Relaxed structures from a DFT study of Hf on Si's site in Si (Fd-3m); neutral, Hf relaxed off the site

They can include metastable forms, forms that only their symmetry keeps from distorting, and reference structures, such as a clean host or a free molecule. Many lattices were held, and may come from another functional.

A supercell with the defect (1 Hf and 63 Si atoms), relaxed in r2SCAN:
64
Lattice="0 0 10.8796 0 -10.8796 0 10.8796 0 0" pbc="T T T"
Si 8.844 -2.036 0.623
Si 6.115 -10.195 0.676
Si 3.318 -7.561 0.674
Si 8.772 -7.4 0.651
Si 0.685 -4.765 0.676
Si 6.095 -4.785 0.669
Si 3.48 -2.108 0.651
Hf 0.212 -10.668 1.148
Si 4.767 -8.823 2.04
Si 2.057 -6.113 2.04
Si 7.458 -6.076 2.041
Si 4.803 -3.421 2.041
Si 10.226 -3.368 2.015
Si 7.512 -0.653 2.015
Si 10.109 -8.563 2.131
Si 2.316 -0.77 2.131
Si 8.843 -10.141 3.397
Si 6.123 -7.463 3.4
Si 3.417 -4.757 3.4
Si 8.855 -4.728 3.385
Si 0.739 -2.036 3.397
Si 6.152 -2.024 3.385
Si 3.48 -10.17 3.468
Si 0.71 -7.4 3.468
Si 10.226 -0.653 4.729
Si 2.045 -8.835 4.775
Si 7.458 -8.827 4.783
Si 4.756 -6.124 4.776
Si 10.2 -6.077 4.782
Si 2.053 -3.422 4.783
Si 7.488 -3.392 4.753
Si 4.803 -0.68 4.782
Si 0.685 -10.195 6.125
Si 6.095 -10.188 6.146
Si 3.396 -7.484 6.148
Si 8.84 -7.463 6.118
Si 0.692 -4.785 6.146
Si 6.124 -4.756 6.117
Si 3.417 -2.039 6.118
Si 8.856 -2.024 6.089
Si 10.2 -3.422 7.437
Si 7.458 -0.68 7.437
Si 4.711 -8.862 7.53
Si 10.201 -8.823 7.474
Si 2.018 -6.169 7.53
Si 7.465 -6.124 7.485
Si 4.756 -3.415 7.485
Si 2.057 -0.679 7.474
Si 8.772 -10.17 8.761
Si 6.093 -7.484 8.845
Si 3.396 -4.787 8.845
Si 8.84 -4.756 8.824
Si 0.71 -2.108 8.761
Si 6.123 -2.039 8.824
Si 3.318 -10.193 8.922
Si 0.687 -7.561 8.922
Si 10.109 -0.77 9.923
Si 7.465 -8.835 10.196
Si 4.711 -6.169 10.223
Si 10.201 -6.113 10.184
Si 2.045 -3.414 10.196
Si 7.458 -3.421 10.188
Si 4.767 -0.679 10.184
Si 1.833 -9.047 10.408

A supercell with the defect (1 Hf and 215 Si atoms), relaxed in r2SCAN:
216
Lattice="0 0 16.3194 0 -16.3194 0 16.3194 0 0" pbc="T T T"
Si 14.293 -2.027 0.628
Si 6.117 -15.645 0.685
Si 11.555 -15.632 0.672
Si 3.322 -12.998 0.684
Si 8.834 -12.919 0.679
Si 14.2 -12.831 0.659
Si 0.675 -10.204 0.685
Si 6.094 -10.226 0.683
Si 11.527 -10.168 0.676
Si 3.401 -7.486 0.678
Si 8.831 -7.49 0.676
Si 14.279 -7.479 0.678
Si 0.688 -4.766 0.671
Si 6.154 -4.795 0.675
Si 11.557 -4.763 0.672
Si 3.493 -2.124 0.655
Si 8.842 -2.04 0.678
Hf 0.242 -16.089 1.118
Si 4.767 -14.269 2.044
Si 10.196 -14.275 2.04
Si 2.049 -11.552 2.045
Si 7.481 -11.555 2.044
Si 12.869 -11.507 2.042
Si 4.763 -8.838 2.044
Si 10.189 -8.82 2.044
Si 15.638 -8.836 2.041
Si 2.044 -6.123 2.04
Si 7.5 -6.132 2.044
Si 12.928 -6.107 2.035
Si 4.814 -3.453 2.04
Si 10.212 -3.39 2.035
Si 15.665 -3.373 2.014
Si 7.483 -0.68 2.041
Si 12.948 -0.652 2.017
Si 15.549 -14 2.13
Si 2.33 -0.774 2.13
Si 8.841 -15.637 3.4
Si 14.287 -15.581 3.392
Si 6.127 -12.915 3.404
Si 11.55 -12.908 3.398
Si 3.404 -10.193 3.403
Si 8.84 -10.192 3.401
Si 14.276 -10.189 3.403
Si 0.682 -7.479 3.4
Si 6.126 -7.48 3.401
Si 11.565 -7.467 3.397
Si 3.411 -4.768 3.397
Si 8.852 -4.754 3.397
Si 14.294 -4.735 3.385
Si 0.732 -2.027 3.386
Si 6.13 -2.044 3.402
Si 11.584 -2.025 3.385
Si 3.488 -15.614 3.481
Si 0.701 -12.831 3.48
Si 15.663 -0.652 4.732
Si 2.045 -14.271 4.774
Si 7.485 -14.276 4.765
Si 12.908 -14.26 4.771
Si 4.762 -11.556 4.763
Si 10.194 -11.553 4.767
Si 15.637 -11.507 4.81
Si 2.041 -8.834 4.765
Si 7.479 -8.839 4.767
Si 12.918 -8.828 4.761
Si 4.765 -6.123 4.766
Si 10.204 -6.114 4.76
Si 15.645 -6.107 4.751
Si 2.056 -3.406 4.767
Si 7.489 -3.4 4.761
Si 12.928 -3.39 4.751
Si 4.812 -0.681 4.811
Si 10.211 -0.674 4.751
Si 0.688 -15.631 6.124
Si 11.554 -15.631 6.125
Si 3.406 -12.913 6.131
Si 8.837 -12.914 6.126
Si 14.281 -12.908 6.129
Si 6.119 -10.2 6.127
Si 11.56 -10.193 6.12
Si 3.405 -7.482 6.125
Si 8.843 -7.477 6.119
Si 14.282 -7.467 6.114
Si 0.688 -4.763 6.122
Si 6.126 -4.76 6.119
Si 11.567 -4.753 6.113
Si 3.411 -2.038 6.128
Si 8.852 -2.038 6.114
Si 14.294 -2.025 6.095
Si 6.153 -15.635 6.152
Si 0.684 -10.168 6.152
Si 4.764 -14.278 7.49
Si 10.19 -14.276 7.489
Si 15.639 -14.275 7.483
Si 2.04 -11.555 7.49
Si 7.473 -11.561 7.49
Si 12.913 -11.553 7.485
Si 4.757 -8.845 7.49
Si 10.197 -8.837 7.482
Si 15.635 -8.82 7.49
Si 2.044 -6.127 7.487
Si 7.481 -6.121 7.482
Si 12.919 -6.114 7.475
Si 4.765 -3.406 7.484
Si 10.204 -3.4 7.475
Si 15.644 -3.39 7.467
Si 2.043 -0.679 7.483
Si 7.499 -0.684 7.492
Si 12.928 -0.674 7.468
Si 3.4 -15.639 8.845
Si 14.279 -15.637 8.838
Si 0.681 -12.919 8.845
Si 11.553 -12.915 8.842
Si 8.837 -10.199 8.842
Si 14.278 -10.192 8.84
Si 0.684 -7.49 8.848
Si 6.12 -7.483 8.842
Si 11.56 -7.477 8.837
Si 3.405 -4.766 8.842
Si 8.843 -4.76 8.837
Si 14.282 -4.755 8.827
Si 0.682 -2.04 8.837
Si 6.126 -2.042 8.84
Si 11.565 -2.038 8.827
Si 8.829 -15.635 8.85
Si 6.113 -12.92 8.855
Si 3.4 -10.206 8.855
Si 2.036 -14.283 10.208
Si 7.459 -14.285 10.22
Si 12.914 -14.277 10.195
Si 4.748 -11.571 10.221
Si 10.189 -11.561 10.206
Si 15.635 -11.555 10.198
Si 2.034 -8.858 10.218
Si 7.474 -8.844 10.205
Si 12.912 -8.839 10.2
Si 4.757 -6.129 10.205
Si 10.197 -6.121 10.198
Si 15.635 -6.132 10.179
Si 2.041 -3.405 10.195
Si 7.479 -3.406 10.2
Si 12.918 -3.4 10.19
Si 4.763 -0.683 10.199
Si 10.187 -0.684 10.18
Si 15.638 -0.681 10.196
Si 11.527 -15.635 11.526
Si 0.685 -4.795 11.525
Si 14.277 -2.044 11.549
Si 0.674 -15.645 11.562
Si 6.093 -15.642 11.586
Si 3.387 -12.933 11.586
Si 8.824 -12.92 11.566
Si 14.275 -12.915 11.552
Si 0.677 -10.226 11.585
Si 6.113 -10.207 11.566
Si 11.552 -10.201 11.56
Si 3.4 -7.496 11.565
Si 8.837 -7.483 11.559
Si 14.278 -7.48 11.553
Si 6.119 -4.768 11.56
Si 11.56 -4.76 11.553
Si 3.404 -2.044 11.553
Si 8.839 -2.043 11.553
Si 10.189 -14.278 12.916
Si 15.635 -14.27 12.912
Si 7.458 -11.571 12.931
Si 12.916 -11.557 12.917
Si 4.748 -8.861 12.931
Si 10.189 -8.845 12.922
Si 15.635 -8.838 12.916
Si 2.04 -6.13 12.915
Si 7.473 -6.13 12.921
Si 12.913 -6.124 12.914
Si 15.639 -3.453 12.865
Si 4.762 -3.402 12.917
Si 10.195 -3.406 12.915
Si 2.049 -0.683 12.913
Si 7.48 -0.683 12.916
Si 12.868 -0.682 12.867
Si 4.711 -14.308 12.968
Si 2.012 -11.607 12.968
Si 14.198 -15.615 14.191
Si 0.705 -2.125 14.186
Si 8.834 -15.639 14.279
Si 6.093 -12.933 14.292
Si 11.549 -12.913 14.273
Si 3.386 -10.227 14.293
Si 8.824 -10.207 14.279
Si 14.275 -10.193 14.275
Si 0.681 -7.486 14.278
Si 6.113 -7.496 14.279
Si 11.553 -7.483 14.274
Si 3.407 -4.772 14.272
Si 8.837 -4.766 14.274
Si 14.282 -4.768 14.268
Si 6.126 -2.044 14.275
Si 11.551 -2.039 14.269
Si 3.32 -15.64 14.358
Si 0.676 -12.998 14.357
Si 15.549 -0.774 15.35
Si 7.472 -14.283 15.643
Si 12.905 -14.271 15.634
Si 10.189 -11.555 15.639
Si 15.634 -11.553 15.63
Si 7.461 -8.858 15.645
Si 2.036 -8.847 15.643
Si 12.913 -8.835 15.638
Si 4.764 -6.13 15.639
Si 10.192 -6.127 15.636
Si 15.639 -6.123 15.635
Si 2.047 -3.415 15.632
Si 7.484 -3.405 15.638
Si 12.912 -3.407 15.623
Si 4.766 -0.683 15.63
Si 10.196 -0.679 15.636
Si 4.711 -11.607 15.667
Si 1.845 -14.468 15.834

A supercell with the defect (1 Hf and 63 Si atoms), relaxed in HSE06 with r2SCAN's correction to the forces for the k-mesh:
64
Lattice="0 0 10.8634 0 -10.8634 0 10.8634 0 0" pbc="T T T"
Si 8.755 -7.389 0.648
Si 3.475 -2.109 0.648
Si 8.829 -2.036 0.617
Si 6.103 -10.183 0.675
Si 3.305 -7.56 0.671
Si 0.682 -4.761 0.675
Si 6.082 -4.782 0.668
Hf 0.191 -10.673 1.165
Si 4.756 -8.809 2.038
Si 2.052 -6.105 2.038
Si 7.444 -6.067 2.04
Si 4.794 -3.417 2.041
Si 10.208 -3.361 2.013
Si 7.5 -0.652 2.013
Si 10.094 -8.546 2.126
Si 2.315 -0.764 2.124
Si 8.827 -10.124 3.394
Si 6.113 -7.454 3.395
Si 3.411 -4.752 3.394
Si 8.842 -4.722 3.379
Si 0.74 -2.036 3.392
Si 6.143 -2.023 3.379
Si 3.475 -10.155 3.466
Si 0.71 -7.39 3.465
Si 7.473 -3.387 4.747
Si 10.208 -0.652 4.721
Si 2.038 -8.823 4.771
Si 7.44 -8.813 4.78
Si 4.745 -6.116 4.771
Si 10.18 -6.067 4.776
Si 2.047 -3.419 4.779
Si 4.793 -0.681 4.776
Si 0.682 -10.183 6.117
Si 6.081 -10.176 6.139
Si 3.389 -7.475 6.139
Si 8.826 -7.454 6.108
Si 0.689 -4.783 6.139
Si 6.113 -4.751 6.107
Si 3.411 -2.039 6.108
Si 8.842 -2.023 6.077
Si 10.18 -3.417 7.427
Si 7.444 -0.681 7.427
Si 4.696 -8.85 7.524
Si 10.182 -8.809 7.465
Si 2.01 -6.164 7.524
Si 7.449 -6.116 7.476
Si 4.745 -3.411 7.476
Si 2.052 -0.678 7.464
Si 8.755 -10.155 8.745
Si 0.709 -2.11 8.745
Si 6.081 -7.475 8.831
Si 3.389 -4.784 8.831
Si 8.826 -4.752 8.809
Si 6.113 -2.039 8.81
Si 3.306 -10.179 8.914
Si 0.687 -7.56 8.915
Si 10.096 -0.764 9.905
Si 7.449 -8.823 10.183
Si 4.696 -6.164 10.21
Si 10.183 -6.105 10.169
Si 2.038 -3.411 10.183
Si 7.442 -3.419 10.173
Si 4.756 -0.678 10.169
Si 1.813 -9.05 10.408

A supercell with the defect (1 Hf and 63 Si atoms), relaxed in PBEsol with r2SCAN's correction to the forces for the k-mesh:
64
Lattice="0 0 10.8716 0 -10.8716 0 10.8716 0 0" pbc="T T T"
Si 8.765 -7.389 0.638
Si 3.484 -2.108 0.638
Si 8.842 -2.031 0.593
Si 6.11 -10.187 0.672
Si 3.273 -7.601 0.657
Si 0.686 -4.763 0.672
Si 6.075 -4.798 0.667
Hf 0.085 -10.788 1.274
Si 4.761 -8.805 2.032
Si 2.064 -6.109 2.031
Si 7.458 -6.067 2.043
Si 4.803 -3.412 2.043
Si 10.228 -3.344 2.003
Si 7.526 -0.642 2.003
Si 10.133 -8.549 2.098
Si 2.321 -0.737 2.098
Si 8.842 -10.107 3.389
Si 6.122 -7.455 3.396
Si 3.419 -4.752 3.396
Si 8.857 -4.71 3.373
Si 0.766 -2.031 3.389
Si 6.163 -2.016 3.373
Si 3.484 -10.152 3.466
Si 0.721 -7.389 3.466
Si 7.483 -3.386 4.747
Si 10.228 -0.642 4.705
Si 2.044 -8.826 4.774
Si 7.44 -8.819 4.79
Si 4.751 -6.119 4.775
Si 10.188 -6.067 4.772
Si 2.051 -3.429 4.79
Si 4.803 -0.682 4.772
Si 0.686 -10.187 6.12
Si 3.394 -7.479 6.148
Si 8.834 -7.455 6.109
Si 6.123 -4.751 6.108
Si 3.419 -2.039 6.109
Si 8.857 -2.016 6.068
Si 6.075 -10.181 6.155
Si 0.692 -4.798 6.155
Si 10.188 -3.412 7.428
Si 7.458 -0.682 7.428
Si 4.682 -8.859 7.549
Si 10.199 -8.805 7.469
Si 2.011 -6.188 7.549
Si 7.455 -6.119 7.48
Si 4.751 -3.415 7.48
Si 2.064 -0.671 7.469
Si 8.765 -10.152 8.746
Si 0.721 -2.108 8.746
Si 6.083 -7.479 8.837
Si 3.394 -4.791 8.837
Si 8.834 -4.752 8.812
Si 6.122 -2.039 8.812
Si 3.273 -10.171 8.958
Si 0.702 -7.601 8.958
Si 10.133 -0.737 9.909
Si 7.456 -8.826 10.187
Si 4.682 -6.188 10.22
Si 10.199 -6.109 10.166
Si 2.044 -3.414 10.187
Si 7.44 -3.429 10.18
Si 4.761 -0.671 10.166
Si 1.723 -9.147 10.508
